CdMnTe2 (P3m1)

The starting structure is that of CdTe (P6_3mc), with half of the Cd replaced by Mn in one ordered arrangement.

Method
Structure relaxed by PBEsol in the program VASP. Also run on that structure: the hybrid HSE06 (VASP) and PBE+U (Quantum ESPRESSO; U = 4 eV on Mn 3d with atomic projectors).

Computing times, on virtual CPUs of a shared server
Method | k-points | One run
PBEsol (VASP) | 7×7×4 | not given
PBE+U (Quantum ESPRESSO) | 7×7×4 | 2.8 min on 2 CPUs
r2SCAN (VASP) | 7×7×4 | not given
HSE06 (VASP) | 4×4×2 | not given
One run is the wall time to compute the 4-atom cell from scratch, at fixed geometry with those k-points, plus any analysis of its bands, orbitals and charges, which differs between methods.

Spin-orbit coupling is left out of the properties listed below, though the crystal holds Te. The formation energy's elemental references include antiferromagnetic fcc Mn. Bulk CdMnTe2 was computed with parallel spins. At its relaxed geometry under PBEsol, the lower of two antiparallel starts ends about 110 meV per magnetic atom lower, so the moment, gap and stability given are not the ground state's.

Structure
The crystal is trigonal (P3m1). Its primitive cell in POSCAR format:
CdMnTe2
1.0
4.5155 0 0
-2.2577 3.9105 0
0 0 7.3164
Mn Cd Te
1 1 2
Direct
0.6667 0.3333 0.495
0.3333 0.6667 0.0041
0.3333 0.6667 0.3883
0.6667 0.3333 0.8626

Stability
At 0 K, PBEsol finds no imaginary vibration at the zone centre.

Properties
Method | Band gap (eV) | Formation energy (eV/atom) | Spin moment per atom (μB) | Volume per atom (Å³)
PBEsol | 0.20 | −0.127 | 1.25 | 32.30
HSE06 | 1.71 | n/a | 1.25 | n/a
PBE+U | 0.91 | n/a | 1.25 | n/a

The PBEsol gap is so narrow that the bands may be crossed or inverted. The machine-learned potential MACE-MPA-0 disagrees on the formation energy, giving −0.320 eV/atom.

Experiment
A sample of this composition has been made, with a cell that fits F-43m (Soares, 2023).